Relaxed structures from a DFT study of vanadium (V, which isn't a vacancy) on In's site in ZnInGaO4 (R3m)

They can include metastable forms and reference structures, such as a clean host or a free molecule. Learned potentials proposed many of the starting structures, and made any amorphous part.

A periodic cell (Ga9In8O36VZn9, charge +2), relaxed in r2SCAN:
63
Lattice="-4.966 -8.6013 0 4.966 -8.6013 0 -1.6553 -4.7785 8.5883" pbc="T T T"
Zn -4.962 -8.603 0.012
Zn -3.3 -5.726 0.03
Zn -1.657 -2.881 0.02
Zn 0.016 -11.478 0.079
O 0.015 -15.249 0.519
O -1.666 -12.433 0.532
O -3.274 -9.578 0.53
O 3.282 -9.594 0.519
O 0.003 -9.544 0.532
O 1.66 -6.694 0.546
O 1.685 -12.44 0.583
O -1.663 -6.685 0.565
O -0.01 -3.817 0.565
O 0.001 -17.202 2.341
O 0.004 -11.471 2.438
Ga 0.001 -15.324 2.521
Ga -1.649 -12.423 2.501
Ga 1.654 -12.422 2.54
Ga 0.002 -9.563 2.502
Ga -3.33 -9.545 2.51
Ga 3.342 -9.54 2.519
Ga -1.662 -6.693 2.541
Ga 1.666 -6.695 2.522
Ga 0.001 -3.813 2.54
O -1.634 -14.348 2.564
O 1.636 -14.349 2.595
O -3.308 -11.456 2.58
O 3.313 -11.442 2.601
O -1.663 -8.608 2.581
O 1.678 -8.614 2.569
O 0.004 -5.735 2.558
O -1.45 -18.033 4.528
O -0.006 -15.526 4.525
O -3.279 -15.31 4.523
O -4.97 -12.393 4.533
O -1.615 -12.404 4.453
O 1.623 -12.407 4.476
O 0.003 -9.603 4.453
O -3.493 -9.452 4.507
O -1.683 -6.701 4.532
In -3.285 -11.452 5.449
In -1.658 -8.631 5.448
In -1.638 -14.318 5.46
In 1.637 -14.326 5.48
In 3.292 -11.46 5.478
In 1.648 -8.624 5.46
In -0.003 -11.467 5.571
In -0.002 -5.732 5.598
V -0.019 -17.197 5.74
O -1.399 -16.394 6.6
O -3.28 -13.353 6.575
O -0.006 -13.434 6.56
O -1.703 -10.484 6.575
O 1.701 -10.479 6.558
O -4.956 -10.207 6.579
O -3.569 -7.807 6.572
O -0.009 -7.684 6.575
O -1.684 -4.762 6.608
Zn -3.308 -13.373 8.545
Zn 0.006 -13.385 8.546
Zn 1.662 -10.515 8.546
Zn -0.005 -7.651 8.545
Zn -1.658 -10.511 8.569

A periodic cell (Ga9In8O36VZn9, atomic moments summing to 1.9 μB), relaxed in r2SCAN:
63
Lattice="-4.966 -8.6013 0 4.966 -8.6013 0 -1.6553 -4.7785 8.5883" pbc="T T T"
Zn -4.959 -8.606 0.02
Zn -0.007 -5.731 0.001
O 0.018 -15.264 0.539
O -3.28 -9.576 0.546
O 3.296 -9.587 0.54
O -1.654 -12.43 0.553
O 1.664 -12.431 0.587
O 0.005 -9.557 0.553
O -1.681 -6.679 0.557
O 1.661 -6.695 0.554
O -0.022 -3.807 0.557
O 0.01 -17.208 2.386
Ga 0.006 -15.312 2.529
O -1.64 -14.347 2.526
Ga -1.647 -12.429 2.523
Ga 1.655 -12.423 2.539
O -3.307 -11.474 2.528
O 0.002 -11.469 2.51
Ga -3.308 -9.557 2.53
Ga 0.009 -9.561 2.523
Ga 3.332 -9.55 2.531
O -1.647 -8.6 2.527
O 1.673 -8.608 2.527
Ga -1.665 -6.686 2.53
Ga 1.658 -6.691 2.53
O -0.004 -5.731 2.495
Ga -0.007 -3.815 2.53
O 1.642 -14.341 2.577
O 3.309 -11.453 2.575
O -1.543 -18.068 4.496
O -0.022 -15.433 4.496
O -3.327 -15.281 4.483
O -4.968 -12.426 4.495
O -1.646 -12.433 4.478
O 1.654 -12.423 4.491
O 0.012 -9.56 4.478
O -3.377 -9.518 4.474
O -1.654 -6.687 4.495
V 0.006 -17.204 5.546
In -1.648 -14.363 5.542
In 1.642 -14.36 5.528
In -3.31 -11.442 5.521
In 3.325 -11.443 5.528
In -1.678 -8.613 5.522
In 1.685 -8.593 5.541
In 0.002 -11.47 5.552
In -0.006 -5.73 5.578
O -1.587 -16.285 6.591
O -3.304 -13.362 6.606
O 0.006 -13.398 6.592
O -1.654 -10.512 6.611
O 1.674 -10.507 6.592
O -4.947 -10.374 6.557
O -3.419 -7.729 6.559
O -0.01 -7.659 6.605
O -1.668 -4.769 6.624
Zn -0.005 -19.09 8.528
Zn 1.631 -16.256 8.529
Zn -1.643 -16.255 8.556
Zn -3.303 -13.374 8.575
Zn 0.007 -13.389 8.566
Zn 1.665 -10.516 8.566
Zn -0.002 -7.656 8.574

A periodic cell (Ga9In8O36VZn9, charge -2, atomic moments summing to 3.4 μB), relaxed in r2SCAN:
63
Lattice="-4.966 -8.6013 0 4.966 -8.6013 0 -1.6553 -4.7785 8.5883" pbc="T T T"
Zn 0.001 -17.203 0.025
O -1.667 -6.69 0.546
O 1.665 -6.697 0.545
O -0.006 -3.814 0.546
O 0.012 -15.272 0.563
O -1.649 -12.423 0.551
O 1.658 -12.426 0.565
O -3.293 -9.569 0.557
O 0.001 -9.565 0.551
O 3.3 -9.577 0.563
O 0.003 -17.203 2.429
O -1.655 -14.335 2.503
O 1.661 -14.335 2.53
Ga -1.652 -12.423 2.523
Ga 1.66 -12.425 2.527
O -3.311 -11.473 2.502
O 0.003 -11.469 2.51
O 3.314 -11.471 2.53
Ga 0.001 -9.559 2.523
O -1.651 -8.597 2.502
O 1.656 -8.601 2.503
Ga -1.655 -6.687 2.518
Ga 1.657 -6.69 2.519
O 0.002 -5.734 2.465
Ga -0.001 -3.823 2.518
Ga 0.005 -15.294 2.558
Ga -3.311 -9.556 2.554
Ga 3.317 -9.558 2.559
O -1.633 -18.143 4.484
O -3.325 -15.282 4.462
O -0.002 -15.317 4.484
O -4.961 -12.446 4.467
O -1.655 -12.425 4.472
O 1.656 -12.424 4.482
O 0.001 -9.557 4.472
O -3.33 -9.545 4.479
O -1.634 -6.683 4.467
In -1.647 -14.356 5.545
In -3.319 -11.448 5.547
In -1.677 -8.604 5.547
In 1.678 -8.598 5.546
V 0.001 -17.203 5.557
In 1.649 -14.356 5.55
In -0.003 -11.466 5.556
In 3.326 -11.452 5.55
In 0.001 -5.733 5.58
O -1.652 -16.248 6.591
O -3.302 -13.374 6.61
O -0.003 -13.377 6.613
O -4.964 -10.508 6.591
O -1.653 -10.514 6.62
O 1.652 -10.511 6.614
O 0 -7.654 6.609
O -3.313 -7.649 6.59
O -1.659 -4.775 6.63
Zn -0.004 -19.104 8.532
Zn -1.646 -16.253 8.533
Zn 1.644 -16.249 8.532
Zn -3.297 -19.115 8.577
Zn -3.308 -13.383 8.573
Zn 0.006 -13.394 8.577
Zn -1.655 -10.514 8.586
Zn 0.003 -7.648 8.572

A periodic cell (Ga9In8O36VZn9, charge -2, atomic moments summing to 1.9 μB), relaxed in r2SCAN:
63
Lattice="-4.966 -8.6013 0 4.966 -8.6013 0 -1.6553 -4.7785 8.5883" pbc="T T T"
Zn -4.958 -8.606 0.018
O 0.018 -15.268 0.538
O -1.649 -12.427 0.547
O -3.28 -9.575 0.544
O 0.005 -9.563 0.547
O 3.3 -9.585 0.54
O 1.66 -6.695 0.546
O 1.66 -12.427 0.584
O -1.673 -6.683 0.555
O -0.015 -3.812 0.554
O 0.009 -17.207 2.395
Ga 0.001 -15.305 2.533
O -1.649 -14.34 2.507
Ga -1.651 -12.426 2.522
Ga 1.654 -12.422 2.542
O -3.311 -11.471 2.514
O -0.002 -11.467 2.511
Ga -3.308 -9.556 2.533
Ga 0.005 -9.559 2.522
Ga 3.324 -9.549 2.534
O -1.651 -8.598 2.513
O 1.664 -8.604 2.509
Ga -1.664 -6.684 2.53
Ga 1.656 -6.69 2.526
O -0.004 -5.73 2.493
Ga -0.008 -3.815 2.53
O 1.643 -14.337 2.556
O 3.307 -11.455 2.554
O -1.574 -18.093 4.481
O -0.016 -15.393 4.48
O -3.324 -15.283 4.479
O -4.969 -12.43 4.489
O -1.653 -12.429 4.476
O 1.662 -12.427 4.494
O 0.005 -9.557 4.476
O -3.36 -9.527 4.471
O -1.651 -6.683 4.489
V 0 -17.202 5.545
In -1.639 -14.362 5.548
In 1.637 -14.372 5.546
In -3.319 -11.445 5.542
In 3.334 -11.434 5.548
In -1.678 -8.606 5.542
In 1.686 -8.602 5.548
In 0.003 -11.471 5.556
In -0.004 -5.731 5.588
O -1.609 -16.274 6.594
O -3.299 -13.371 6.61
O 0.008 -13.393 6.6
O -1.651 -10.514 6.614
O 1.671 -10.513 6.601
O -4.948 -10.414 6.58
O -3.387 -7.71 6.579
O -0.001 -7.659 6.609
O -1.668 -4.77 6.625
Zn 0 -19.093 8.533
Zn -1.642 -16.256 8.548
Zn 1.637 -16.258 8.533
Zn -3.301 -13.374 8.573
Zn 0.007 -13.39 8.567
Zn -1.661 -10.511 8.586
Zn 1.665 -10.516 8.569
Zn -0.001 -7.658 8.572

A periodic cell (Ga9In8O36VZn9, charge +1, atomic moments summing to 0.9 μB), relaxed in r2SCAN:
63
Lattice="-4.966 -8.6013 0 4.966 -8.6013 0 -1.6553 -4.7785 8.5883" pbc="T T T"
Zn -4.963 -8.606 0.014
Zn -0.006 -5.73 0
O 0.021 -15.257 0.523
O -1.653 -12.428 0.545
O -3.28 -9.575 0.538
O 0.002 -9.558 0.545
O 3.29 -9.593 0.526
O 1.678 -12.439 0.59
O -1.678 -6.681 0.562
O 1.66 -6.694 0.551
O -0.017 -3.807 0.562
O 0.002 -17.205 2.366
Ga 0.005 -15.317 2.512
O -1.633 -14.349 2.544
Ga -1.645 -12.425 2.514
Ga 1.654 -12.424 2.54
O 0.004 -11.469 2.493
Ga 0.005 -9.564 2.516
Ga -3.322 -9.548 2.511
Ga 3.333 -9.549 2.515
O 1.675 -8.612 2.544
Ga -1.666 -6.69 2.537
Ga 1.662 -6.693 2.529
O -0.001 -5.73 2.525
Ga -0.003 -3.809 2.536
O 1.636 -14.347 2.596
O -3.305 -11.459 2.56
O 3.31 -11.447 2.595
O -1.66 -8.607 2.557
O -1.491 -18.051 4.509
O -0.008 -15.503 4.511
O -3.301 -15.294 4.502
O -4.964 -12.406 4.516
O -1.638 -12.428 4.472
O 1.641 -12.42 4.489
O 0.008 -9.57 4.474
O -3.458 -9.468 4.497
O -1.664 -6.695 4.514
In -1.646 -14.352 5.525
In 1.646 -14.343 5.519
In -3.301 -11.454 5.502
In 3.307 -11.455 5.513
In -1.665 -8.611 5.508
In 1.674 -8.601 5.523
V 0.004 -17.208 5.574
In -0.002 -11.467 5.555
In -0.002 -5.731 5.584
O -4.961 -10.283 6.546
O -1.489 -16.342 6.578
O -3.297 -13.361 6.599
O -0.002 -13.417 6.577
O -1.686 -10.496 6.595
O 1.684 -10.495 6.578
O -3.491 -7.756 6.551
O -0.004 -7.664 6.599
O -1.67 -4.765 6.618
Zn 0.002 -19.09 8.546
Zn 1.636 -16.261 8.544
Zn -1.628 -16.263 8.578
Zn -3.304 -13.375 8.568
Zn 0.003 -13.39 8.56
Zn 1.663 -10.513 8.561
Zn 0 -7.654 8.568

A periodic cell (Ga25In24O100VZn25, charge +2), relaxed in r2SCAN:
175
Lattice="-8.2766 -4.7785 8.5883 0 9.557 8.5883 -8.2766 4.7785 -8.5883" pbc="T T T"
O -8.272 4.776 -6.199
Ga -9.901 3.839 -6.074
Ga -6.642 3.835 -6.066
Ga -8.275 6.656 -6.072
O -9.732 3.939 -4.055
O -6.803 3.927 -4.062
O -8.278 6.463 -4.057
In -13.255 1.903 -3.058
In -9.952 1.927 -3.118
In -6.595 1.928 -3.121
In -3.296 1.903 -3.059
In -11.586 4.75 -3.121
In -4.968 4.748 -3.12
In -9.906 7.66 -3.121
In -6.646 7.654 -3.117
In -8.275 10.527 -3.058
V -8.285 4.781 -2.822
O -11.539 2.895 -2.025
O -5.005 2.889 -2.022
O -8.274 3.175 -1.996
O -9.665 5.58 -1.99
O -6.886 5.579 -1.998
O -8.277 8.547 -2.024
Zn -11.596 2.861 -0.032
Zn -4.953 2.86 -0.032
Zn -8.276 8.613 -0.032
Zn -8.275 2.878 0.066
Zn -9.924 5.729 0.073
Zn -6.631 5.727 0.064
O -9.931 1.931 0.535
O -6.619 1.931 0.537
O -11.572 4.767 0.536
O -4.982 4.768 0.537
O -9.914 7.638 0.537
O -6.638 7.635 0.535
O -13.249 1.907 0.558
O -3.301 1.905 0.56
O -8.276 4.778 0.584
O -8.277 10.521 0.559
Ga -11.584 -0.959 2.509
Ga -8.274 -0.952 2.521
Ga -4.964 -0.959 2.51
O -9.934 0.008 2.491
O -6.614 0.008 2.495
Ga -13.257 1.901 2.522
Ga -9.938 1.91 2.533
Ga -6.611 1.91 2.533
Ga -3.292 1.901 2.521
O -11.607 2.853 2.522
O -8.275 2.861 2.504
O -4.942 2.853 2.522
Ga -14.898 4.778 2.512
Ga -11.591 4.771 2.534
Ga -4.96 4.771 2.533
Ga -1.651 4.779 2.51
O -13.236 5.724 2.495
O -9.935 5.736 2.499
O -6.615 5.736 2.505
O -3.314 5.724 2.495
Ga -13.237 7.643 2.521
Ga -3.312 7.642 2.521
Ga -9.927 7.653 2.534
Ga -6.623 7.652 2.533
O -11.575 8.601 2.496
O -8.275 8.626 2.522
O -4.974 8.599 2.491
Ga -11.587 10.514 2.512
Ga -8.275 10.531 2.522
Ga -4.961 10.512 2.509
O -13.262 -0.012 2.573
O -3.283 -0.014 2.578
O -14.92 2.85 2.577
O -1.63 2.851 2.576
Ga -8.275 4.778 2.564
O -9.928 11.497 2.579
O -6.62 11.491 2.573
O -11.58 -0.97 4.459
O -4.97 -0.97 4.46
O -8.276 -0.949 4.47
O -13.286 1.885 4.511
O -9.942 1.911 4.485
O -6.609 1.913 4.486
O -3.263 1.884 4.513
O -14.907 4.787 4.462
O -11.59 4.768 4.485
O -8.277 4.778 4.492
O -4.961 4.767 4.486
O -1.645 4.79 4.46
O -13.235 7.641 4.47
O -3.316 7.641 4.469
O -9.924 7.653 4.485
O -6.626 7.655 4.486
O -11.6 10.516 4.462
O -4.949 10.513 4.459
O -8.276 10.565 4.512
In -8.275 -2.869 5.532
In -9.932 0 5.549
In -6.62 0 5.548
In -13.241 5.731 5.548
In -3.31 5.733 5.547
In -14.897 8.601 5.532
In -11.585 8.601 5.548
In -4.966 8.602 5.548
In -1.652 8.601 5.531
In -11.592 2.863 5.573
In -8.276 2.864 5.567
In -4.96 2.864 5.575
In -9.933 5.735 5.57
In -6.619 5.735 5.567
In -8.275 8.607 5.574
O -9.939 -1.913 6.594
O -6.611 -1.912 6.594
O -11.641 0.931 6.597
O -8.276 0.947 6.615
O -4.912 0.932 6.598
O -13.289 3.787 6.598
O -9.938 3.817 6.619
O -6.614 3.819 6.619
O -3.262 3.788 6.598
O -14.901 6.682 6.594
O -11.594 6.693 6.615
O -8.275 6.698 6.619
O -4.958 6.693 6.615
O -1.649 6.682 6.594
O -13.237 9.564 6.594
O -9.925 9.614 6.598
O -6.626 9.615 6.597
O -3.313 9.563 6.593
Zn -9.925 -1.917 8.554
Zn -6.627 -1.917 8.555
Zn -8.275 0.949 8.585
Zn -11.589 0.952 8.572
Zn -4.965 0.952 8.573
Zn -13.245 3.822 8.574
Zn -9.931 3.821 8.589
Zn -6.619 3.822 8.589
Zn -3.306 3.824 8.573
Zn -14.898 6.697 8.555
Zn -11.591 6.692 8.585
Zn -8.274 6.69 8.589
Zn -4.959 6.693 8.585
Zn -1.654 6.698 8.554
Zn -13.249 9.553 8.555
Zn -9.932 9.559 8.574
Zn -6.618 9.56 8.572
Zn -3.302 9.554 8.553
O -8.276 -2.851 9.134
O -9.941 -0.02 9.14
O -6.611 -0.02 9.141
O -11.596 2.859 9.135
O -8.274 2.86 9.138
O -4.953 2.86 9.135
O -13.262 5.735 9.139
O -9.935 5.736 9.137
O -6.614 5.736 9.138
O -3.288 5.736 9.142
O -14.881 8.592 9.136
O -11.597 8.618 9.139
O -8.274 8.614 9.135
O -4.952 8.619 9.14
O -1.668 8.593 9.133
O -8.274 0.952 11.077
Ga -8.275 2.868 11.105
O -9.935 3.818 11.083
O -6.614 3.819 11.083
Ga -9.929 5.732 11.104
Ga -6.621 5.733 11.105
O -11.587 6.69 11.075
O -8.274 6.695 11.083
O -4.961 6.69 11.078
O -8.275 2.87 13.051
O -9.927 5.732 13.051
O -6.623 5.732 13.051
O -8.274 4.777 15.19
Zn -8.274 4.777 17.159

A periodic cell (Ga25In24O100VZn25, atomic moments summing to 1.9 μB), relaxed in r2SCAN:
175
Lattice="-8.2766 -4.7785 8.5883 0 9.557 8.5883 -8.2766 4.7785 -8.5883" pbc="T T T"
O -8.269 4.774 -6.174
Ga -9.914 3.834 -6.067
Ga -6.625 3.825 -6.063
Ga -8.277 6.669 -6.067
O -9.822 3.908 -4.102
O -6.693 3.864 -4.118
O -8.295 6.552 -4.102
In -13.236 1.918 -3.05
In -6.63 1.946 -3.065
In -9.917 1.95 -3.06
V -8.274 4.777 -3.051
In -5 4.768 -3.065
In -6.647 7.613 -3.06
In -8.279 10.504 -3.05
In -3.315 1.913 -3.048
In -11.554 4.786 -3.045
In -9.922 7.613 -3.045
O -11.568 2.874 -1.996
O -4.972 2.87 -1.991
O -8.265 3.011 -2.029
O -9.863 5.694 -2.009
O -6.741 5.652 -2.029
O -8.272 8.581 -1.996
Zn -8.281 2.893 -0.051
Zn -6.646 5.725 -0.051
Zn -11.585 2.87 -0.022
Zn -4.97 2.869 -0.02
Zn -9.927 5.731 -0.046
Zn -8.278 8.598 -0.022
O -13.244 1.915 0.546
O -9.924 1.921 0.54
O -6.636 1.921 0.539
O -11.584 4.781 0.546
O -4.981 4.786 0.539
O -9.932 7.642 0.546
O -6.625 7.634 0.539
O -8.281 10.512 0.546
O -3.312 1.912 0.552
O -8.283 4.782 0.565
Ga -11.587 -0.955 2.518
Ga -8.275 -0.954 2.52
Ga -4.96 -0.953 2.522
O -13.244 0.001 2.508
O -9.931 0.003 2.498
O -6.617 0.003 2.501
O -3.297 -0.003 2.516
Ga -13.247 1.91 2.517
Ga -9.931 1.914 2.518
Ga -6.626 1.914 2.516
Ga -3.31 1.911 2.522
O -14.909 2.858 2.521
O -11.591 2.865 2.503
O -8.279 2.867 2.514
O -4.968 2.868 2.494
O -1.646 2.857 2.516
Ga -14.901 4.774 2.52
Ga -11.588 4.779 2.52
Ga -8.28 4.78 2.523
Ga -4.971 4.781 2.516
Ga -1.655 4.772 2.522
O -13.245 5.732 2.503
O -9.937 5.737 2.512
O -6.623 5.737 2.514
O -3.311 5.729 2.501
Ga -13.242 7.646 2.522
Ga -9.933 7.646 2.52
Ga -6.623 7.644 2.518
Ga -3.311 7.643 2.52
O -11.586 8.605 2.503
O -8.276 8.606 2.503
O -4.968 8.599 2.497
Ga -11.585 10.518 2.52
Ga -8.277 10.517 2.517
Ga -4.967 10.512 2.518
O -9.929 11.482 2.521
O -6.623 11.469 2.508
O -11.596 -0.956 4.467
O -8.277 -0.953 4.47
O -4.949 -0.949 4.472
O -13.261 1.908 4.476
O -9.941 1.911 4.474
O -6.621 1.913 4.472
O -3.316 1.914 4.472
O -14.907 4.761 4.469
O -11.595 4.775 4.474
O -8.281 4.781 4.475
O -4.967 4.778 4.472
O -1.652 4.76 4.472
O -13.242 7.645 4.472
O -3.313 7.644 4.47
O -9.933 7.654 4.474
O -6.625 7.654 4.473
O -11.577 10.529 4.469
O -8.283 10.53 4.476
O -4.971 10.52 4.467
In -8.276 -2.865 5.545
In -9.942 0 5.543
In -6.615 0.002 5.542
In -11.597 2.863 5.547
In -8.281 2.866 5.543
In -4.968 2.868 5.548
In -13.251 5.726 5.543
In -9.938 5.737 5.544
In -6.623 5.738 5.543
In -3.309 5.727 5.541
In -14.896 8.6 5.546
In -11.584 8.613 5.543
In -8.278 8.611 5.547
In -4.971 8.61 5.543
In -1.658 8.599 5.545
O -9.936 -1.911 6.6
O -6.614 -1.91 6.598
O -11.616 0.948 6.599
O -8.28 0.953 6.603
O -4.954 0.953 6.604
O -13.268 3.801 6.6
O -9.939 3.822 6.604
O -6.625 3.825 6.605
O -3.302 3.813 6.604
O -14.903 6.683 6.598
O -11.594 6.694 6.602
O -8.28 6.696 6.604
O -4.965 6.694 6.603
O -1.654 6.683 6.598
O -13.239 9.565 6.599
O -9.926 9.589 6.6
O -6.629 9.585 6.599
O -3.314 9.56 6.6
Zn -9.932 -1.912 8.569
Zn -6.624 -1.911 8.567
Zn -11.592 0.954 8.569
Zn -8.279 0.954 8.573
Zn -4.966 0.956 8.572
Zn -13.245 3.819 8.57
Zn -9.932 3.823 8.573
Zn -6.623 3.824 8.574
Zn -3.311 3.823 8.572
Zn -14.898 6.688 8.568
Zn -11.588 6.69 8.572
Zn -8.277 6.69 8.573
Zn -4.965 6.693 8.573
Zn -1.657 6.692 8.567
Zn -16.549 9.555 8.585
Zn -13.241 9.558 8.568
Zn -9.929 9.561 8.57
Zn -6.622 9.562 8.569
Zn -3.31 9.558 8.569
O -8.277 -2.854 9.129
O -9.937 -0.003 9.139
O -6.622 -0.003 9.14
O -11.588 2.866 9.137
O -8.277 2.865 9.14
O -4.967 2.868 9.14
O -13.244 5.731 9.135
O -9.932 5.734 9.139
O -6.62 5.736 9.14
O -3.308 5.736 9.14
O -14.881 8.592 9.13
O -11.585 8.605 9.135
O -8.276 8.602 9.137
O -4.966 8.607 9.139
O -1.667 8.595 9.129
O -8.278 0.954 11.09
Ga -8.277 2.866 11.109
O -9.932 3.822 11.09
O -6.621 3.823 11.091
Ga -9.932 5.734 11.109
Ga -6.621 5.735 11.109
O -11.587 6.69 11.085
O -8.276 6.691 11.09
O -4.965 6.692 11.09
O -8.277 2.866 13.059
O -9.932 5.734 13.059
O -6.621 5.735 13.059
O -8.276 4.778 15.196

A periodic cell (Ga25In24O100VZn25, charge +1, atomic moments summing to 0.9 μB), relaxed in r2SCAN:
175
Lattice="-8.2766 -4.7785 8.5883 0 9.557 8.5883 -8.2766 4.7785 -8.5883" pbc="T T T"
O -8.273 4.771 -6.195
Ga -9.91 3.833 -6.076
Ga -6.635 3.832 -6.073
Ga -8.274 6.657 -6.081
O -9.772 3.921 -4.082
O -6.771 3.915 -4.084
O -8.276 6.47 -4.077
In -13.242 1.912 -3.054
In -9.93 1.935 -3.076
In -6.619 1.934 -3.075
In -3.306 1.91 -3.052
In -11.558 4.777 -3.059
In -4.988 4.774 -3.064
In -9.917 7.619 -3.059
In -6.634 7.622 -3.065
In -8.276 10.509 -3.055
V -8.272 4.77 -3.003
O -11.551 2.882 -2.004
O -4.996 2.881 -2.001
O -8.276 3.112 -2.036
O -9.755 5.633 -2.017
O -6.801 5.63 -2.025
O -8.274 8.557 -2.008
Zn -9.93 0.006 -0.011
Zn -6.621 0.006 -0.01
Zn -11.587 2.867 -0.019
Zn -8.276 2.903 -0.019
Zn -4.965 2.867 -0.017
Zn -9.91 5.726 -0.02
Zn -6.642 5.727 -0.024
Zn -8.275 8.602 -0.021
O -9.917 1.931 0.536
O -6.636 1.93 0.536
O -11.568 4.779 0.541
O -4.985 4.782 0.539
O -9.922 7.634 0.543
O -6.629 7.632 0.541
O -13.244 1.912 0.56
O -3.307 1.911 0.56
O -8.273 4.783 0.579
O -8.276 10.514 0.559
Ga -11.587 -0.955 2.521
Ga -8.274 -0.954 2.522
Ga -4.96 -0.955 2.521
O -13.259 -0.008 2.543
O -9.933 0.006 2.5
O -6.614 0.006 2.501
O -3.287 -0.009 2.541
Ga -13.25 1.905 2.53
Ga -9.93 1.914 2.524
Ga -6.62 1.914 2.524
Ga -3.3 1.906 2.529
O -14.918 2.847 2.55
O -1.631 2.847 2.546
O -11.595 2.86 2.511
O -8.275 2.866 2.518
O -4.955 2.861 2.507
Ga -14.899 4.772 2.522
Ga -11.584 4.777 2.525
Ga -8.275 4.781 2.542
Ga -4.966 4.777 2.524
Ga -1.65 4.771 2.522
O -13.24 5.725 2.503
O -9.932 5.737 2.518
O -6.616 5.737 2.521
O -3.308 5.725 2.503
Ga -13.24 7.643 2.523
Ga -9.928 7.646 2.526
Ga -6.621 7.646 2.525
Ga -3.309 7.643 2.523
O -11.58 8.602 2.502
O -8.274 8.617 2.517
O -4.969 8.601 2.501
Ga -11.585 10.515 2.52
Ga -8.274 10.524 2.529
Ga -4.963 10.514 2.519
O -9.927 11.489 2.548
O -6.62 11.487 2.547
O -11.599 -0.956 4.472
O -8.274 -0.951 4.471
O -4.947 -0.954 4.473
O -13.263 1.9 4.498
O -9.939 1.911 4.48
O -6.611 1.912 4.48
O -3.289 1.901 4.495
O -14.904 4.761 4.472
O -11.589 4.771 4.481
O -8.276 4.78 4.488
O -4.96 4.77 4.48
O -1.646 4.758 4.473
O -13.237 7.641 4.473
O -3.312 7.641 4.472
O -9.926 7.655 4.482
O -6.624 7.656 4.482
O -11.583 10.523 4.469
O -8.275 10.549 4.503
O -4.966 10.522 4.47
In -8.275 -2.868 5.537
In -9.935 0.002 5.546
In -6.613 0.002 5.546
In -13.242 5.726 5.546
In -3.308 5.725 5.546
In -14.897 8.6 5.537
In -11.582 8.604 5.547
In -4.967 8.603 5.548
In -1.653 8.6 5.538
In -11.588 2.865 5.562
In -8.275 2.865 5.554
In -4.963 2.865 5.562
In -9.932 5.736 5.555
In -6.618 5.736 5.554
In -8.275 8.607 5.562
O -9.937 -1.91 6.597
O -6.611 -1.91 6.596
O -11.619 0.944 6.607
O -8.274 0.949 6.612
O -4.931 0.945 6.608
O -13.267 3.798 6.607
O -9.933 3.821 6.614
O -6.618 3.822 6.614
O -3.283 3.798 6.609
O -14.9 6.679 6.596
O -11.591 6.693 6.612
O -8.275 6.695 6.613
O -4.959 6.692 6.612
O -1.65 6.678 6.596
O -13.236 9.564 6.597
O -9.922 9.598 6.604
O -6.628 9.598 6.604
O -3.313 9.562 6.598
Zn -9.93 -1.914 8.563
Zn -6.621 -1.914 8.562
Zn -8.276 0.949 8.581
Zn -11.589 0.953 8.579
Zn -4.962 0.953 8.58
Zn -13.244 3.82 8.579
Zn -9.93 3.822 8.583
Zn -6.621 3.822 8.582
Zn -3.307 3.821 8.581
Zn -14.897 6.69 8.562
Zn -11.589 6.693 8.581
Zn -8.275 6.69 8.582
Zn -4.962 6.693 8.581
Zn -1.654 6.69 8.562
Zn -13.243 9.558 8.563
Zn -3.308 9.557 8.564
O -8.275 -2.857 9.123
O -9.936 -0.013 9.145
O -6.615 -0.014 9.145
O -11.589 2.863 9.141
O -8.275 2.861 9.142
O -4.961 2.863 9.142
O -13.252 5.735 9.143
O -9.934 5.736 9.141
O -6.616 5.736 9.141
O -3.298 5.735 9.144
O -14.882 8.592 9.127
O -11.591 8.613 9.142
O -8.275 8.607 9.14
O -4.96 8.613 9.143
O -1.667 8.592 9.125
O -8.274 0.951 11.092
Ga -8.274 2.866 11.109
O -9.931 3.821 11.091
O -6.617 3.821 11.091
Ga -9.929 5.733 11.109
Ga -6.62 5.733 11.109
O -11.586 6.692 11.089
O -8.274 6.692 11.09
O -4.962 6.692 11.091
O -8.275 2.863 13.057
O -9.931 5.734 13.057
O -6.619 5.734 13.057
O -8.274 4.776 15.187
Zn -8.274 4.774 17.156

A periodic cell (Ga9In8O36VZn9, charge +2), relaxed in HSE06:
63
Lattice="-4.966 -8.6013 0 4.966 -8.6013 0 -1.6553 -4.7785 8.5883" pbc="T T T"
Zn 1.659 -14.33 0.073
Zn 0.016 -11.478 0.115
Zn 3.307 -11.474 0.065
O 0.008 -15.263 0.533
O -1.663 -12.434 0.531
O -3.286 -9.571 0.534
O 3.29 -9.58 0.532
O 0.005 -9.546 0.532
O 1.68 -12.438 0.6
O -1.657 -6.682 0.565
O 1.654 -6.69 0.55
O -0.009 -3.826 0.565
O 0.004 -17.204 2.381
O 0 -11.468 2.443
Ga -0.001 -15.329 2.537
Ga -1.653 -12.426 2.491
Ga 1.654 -12.423 2.543
Ga 0.003 -9.558 2.491
Ga -3.328 -9.547 2.517
Ga 3.344 -9.537 2.535
Ga -1.655 -6.698 2.538
Ga 1.667 -6.696 2.517
Ga 0.007 -3.818 2.537
O -1.638 -14.35 2.566
O 1.642 -14.355 2.577
O -3.31 -11.461 2.562
O 3.321 -11.445 2.58
O -1.66 -8.605 2.563
O 1.678 -8.61 2.568
O 0.007 -5.737 2.585
O -1.615 -12.402 4.44
O 0 -9.603 4.441
O -1.484 -18.051 4.544
O -0.008 -15.487 4.54
O -3.271 -15.314 4.534
O -4.969 -12.383 4.537
O 1.625 -12.407 4.463
O -3.455 -9.475 4.515
O -1.691 -6.707 4.537
In -1.632 -14.305 5.436
In -3.275 -11.45 5.431
In -1.656 -8.64 5.433
In 1.64 -8.635 5.436
In 1.63 -14.321 5.464
In 3.284 -11.456 5.462
In -0.003 -11.466 5.56
In -0.002 -5.732 5.597
V -0.021 -17.194 5.813
O -0.005 -13.421 6.548
O 1.691 -10.486 6.547
O -1.355 -16.417 6.599
O -3.278 -13.351 6.558
O -1.691 -10.491 6.558
O -4.957 -10.167 6.579
O -3.602 -7.822 6.573
O -0.008 -7.687 6.558
O -1.689 -4.758 6.58
Zn -3.313 -13.372 8.539
Zn 0.008 -13.381 8.542
Zn 1.66 -10.519 8.543
Zn -0.008 -7.648 8.539
Zn -1.659 -10.511 8.557
Zn -1.655 -4.778 8.58
